Triclinic C7H5Cl2NO2 from first principles

This crystal was derived from C7H5Br2NO2 (P-1) by replacing Br by Cl.

We optimised the atoms and lattice with plane-wave r2SCAN+D3(BJ) in our DFT code, keeping the symmetry. For comparison we relaxed it with the hybrid HSE06+D3(BJ) (our DFT code).

Computing times, on virtual CPUs of a shared AMD EPYC server
Method | k-points | One run
r2SCAN+D3(BJ) (our DFT code) | 5×3×2 | 92 s on 1 CPU
r2SCAN+D3(BJ) (VASP) | 5×3×2 | not given
r2SCAN (our DFT code) | 5×3×2 | 98 s on 2 CPUs
RS-DDH (VASP) | 3×2×1 | not given
HSE06+D3(BJ) (our DFT code) | 4×2×2 | 2 min on 2 CPUs
One run is the wall time to compute the 34-atom cell from scratch, at fixed geometry with those k-points, plus any analysis of its bands, orbitals and charges, which differs between methods. One run of RS-DDH (VASP) leaves out the run for its permittivity. Semilocal runs correct the energies, forces and stresses of HSE06+D3(BJ) (our DFT code) for a coarse k-mesh, and a single run's time leaves them out.

The cell's proportions changed by 39% as it relaxed. The formation energy's elemental references include diamond-cubic C. HSE06+D3(BJ) (our DFT code): In tests on layered crystals, this functional made a layer's own lattice about 1% too small, and put the layers about 3% too close. The HSE06+D3(BJ) k-mesh is coarse, which can put its gap about 0.05 eV off.

Property | Method and value
Band gap (eV) | r2SCAN+D3(BJ) gives 2.82, HSE06+D3(BJ) gives 3.73
Formation energy (eV/atom) | r2SCAN+D3(BJ) gives −0.241, HSE06+D3(BJ) gives −0.209
Volume per atom (Å³) | r2SCAN+D3(BJ) gives 11.29, HSE06+D3(BJ) gives 11.64

In r2SCAN+D3(BJ) the gap is indirect; the valence edge is mainly C p and Cl p; the conduction edge is mainly C p and N p. The hybrid RS-DDH in the program VASP disagrees on the band gap, giving 4.95 eV. The machine-learned potential MACE-MPA-0+D3(BJ) has no result, as it relaxes the parent to another structure.

At 0 K, rVV10 in our DFT code finds no imaginary vibration at the zone centre.

Triclinic, P-1 (No. 2), with a = 3.710 Å, b = 8.239 Å, c = 13.366 Å, α = 74.7°, β = 87.1°, γ = 77.1°
H 2i (0.072, 0.761, 0.3851), 2i (0.239, 0.460, 0.4411), 2i (0.285, 0.057, 0.4246), 2i (0.792, 0.542, 0.0642), 2i (0.558, 0.070, 0.2567)
C 2i (0.289, 0.191, 0.4163), 2i (0.428, 0.288, 0.3215), 2i (0.435, 0.463, 0.3067), 2i (0.566, 0.552, 0.2131), 2i (0.691, 0.470, 0.1355), 2i (0.690, 0.296, 0.1524), 2i (0.559, 0.205, 0.2439)
N 2i (0.167, 0.266, 0.4883)
O 2i (0.051, 0.158, 0.5754), 2i (0.322, 0.545, 0.3809)
Cl 2i (0.424, 0.234, 0.8054), 2i (0.865, 0.191, 0.0581)